Triclinic C4H20Al4Cl2P2O6 from first principles

This crystal was modelled from C4H20B4Cl2N2O6 (P-1) by replacing N by P, then replacing B by Al.

The geometry is from HSE06+D3 (VASP, 520 eV cutoff) under symmetry constraints. Values from r2SCAN+D3(BJ) (our DFT code) follow a separate relaxation.

Computing times, on virtual CPUs of a shared AMD EPYC server
Method | k-points | One run
HSE06+D3 (VASP) | 3×2×2 | not given
r2SCAN+D3(BJ) (our DFT code) | 4×3×2 | 89 s on 1 CPU
SCAN (VASP) | 4×3×2 | not given
MGGAC (VASP) | 4×3×2 | not given
LC-ωPBE (our DFT code) | 3×2×1 | 1.9 min on 1 CPU
One run is the wall time to compute the 38-atom cell from scratch, at fixed geometry with those k-points, plus any analysis of its bands, orbitals and charges, which differs between methods. Semilocal runs correct the energies, forces and stresses of HSE06+D3 (VASP) for a coarse k-mesh, and a single run's time leaves them out.

An atom moved by 1.8 Å as the cell relaxed, so its bonds may not be those that it was built with. The cell's proportions changed by 49% as it relaxed. The formation energy's elemental references include diamond-cubic C and orthorhombic P. HSE06+D3 (VASP): In tests on layered crystals, this functional mostly had a layer's own lattice within 1%, but put the layers 2 to 3% too far apart. The HSE06+D3 k-mesh is coarse, which can put its gap about 0.05 eV off.

Triclinic, P-1 (No. 2), with a = 5.184 Å, b = 9.407 Å, c = 9.504 Å, α = 109.6°, β = 102.0°, γ = 95.5°
H 2i (0.860, 0.525, 0.096), 2i (0.018, 0.677, 0.396), 2i (0.304, 0.532, 0.306), 2i (0.413, 0.361, 0.319), 2i (0.163, 0.429, 0.410), 2i (0.336, 0.651, 0.049), 2i (0.271, 0.070, 0.786), 2i (0.612, 0.424, 0.143), 2i (0.119, 0.246, 0.019), 2i (0.860, 0.181, 0.155)
Al 2i (0.201, 0.945, 0.341), 2i (0.314, 0.180, 0.597)
C 2i (0.757, 0.411, 0.074), 2i (0.243, 0.420, 0.310)
P 2i (0.996, 0.307, 0.138)
O 2i (0.341, 0.780, 0.318), 2i (0.160, 0.132, 0.746), 2i (0.164, 0.340, 0.595)
Cl 2i (0.338, 0.027, 0.159)

Method | Band gap (eV) | Formation energy (eV/atom) | Volume per atom (Å³) | Harmonic-mean electron mass (m_e)
HSE06+D3 | 3.18 | n/a | 11.06 | 1.489
r2SCAN+D3(BJ) | 2.56 | −0.840 | 10.80 | 1.484

In HSE06+D3 the gap is nearly direct; the valence edge is mainly Al p, Al s and O p. LC-ωPBE typically makes a semiconductor's gap 4.5 eV too wide. The hybrid LC-ωPBE in our DFT code disagrees on the band gap, giving 8.07 eV.

At 0 K, rVV10 in our DFT code finds no imaginary vibration at the zone centre.